Computed properties of K2AuI5 (C2/m)

The starting structure is a calculated one from the Alexandria database (agm005882728).

Structure relaxed by HSE06 in the program VASP. Also run on that structure: mBEEF (VASP) and r2SCAN+rVV10 (VASP). Relaxed separately: r2SCAN (VASP).

Computing times, on virtual CPUs of a shared Intel Xeon server
Method | k-points | One run
HSE06 (VASP) | 3×3×3 | not given
r2SCAN (VASP) | 4×4×4 | not given
mBEEF (VASP) | 4×4×4 | not given
r2SCAN+rVV10 (VASP) | 4×4×4 | not given
PBE0 (Quantum ESPRESSO) | 2×2×2 | 4.8 min on 8 CPUs
One run is the wall time to compute the 8-atom cell from scratch, at fixed geometry with those k-points, plus any analysis of its bands, orbitals and charges, which differs between methods. Semilocal runs correct the energies, forces and stresses of HSE06 (VASP) for a coarse k-mesh, and a single run's time leaves them out.

Spin-orbit coupling is left out of the properties listed below, though the crystal holds I. The formation energy's elemental references include the I2 molecule. mBEEF is a meta-GGA that was fitted to molecules, solids and adsorption together. mBEEF typically makes a semiconductor's gap 0.5 eV too narrow. The HSE06 k-mesh is coarse, which can put its gap about 0.05 eV off.

Monoclinic, C2/m (No. 12), with a = 10.578 Å, b = 9.390 Å, c = 8.360 Å, β = 120.4°
K 4i (0.2467, 0, 0.650)
I 2d (0, 1/2, 1/2), 8j (0.0079, 0.200, 0.780)
Au 2a (0, 0, 0)

K has 7 I at 3.48 to 3.73 Å; Au has 4 I at 2.66 Å.

Band gap (eV): HSE06 gives 1.08, r2SCAN gives 0.68, mBEEF gives 0.89, r2SCAN+rVV10 gives 0.79
Formation energy (eV/atom): HSE06 gives −0.923, r2SCAN gives −1.034
Volume per atom (Å³): HSE06 gives 44.77, r2SCAN gives 43.08
Harmonic-mean electron mass (m_e): HSE06 gives 0.176, mBEEF gives 0.191, r2SCAN+rVV10 gives 0.163

In HSE06 the gap is nearly direct; the valence edge is mainly I p. PBE0 typically makes a semiconductor's gap 0.5 eV too wide. The hybrid PBE0 in the program Quantum ESPRESSO disagrees on the band gap, giving 1.67 eV. The machine-learned potential SevenNet-l3i5+D3(BJ) has no result, as it relaxes the crystal to another structure.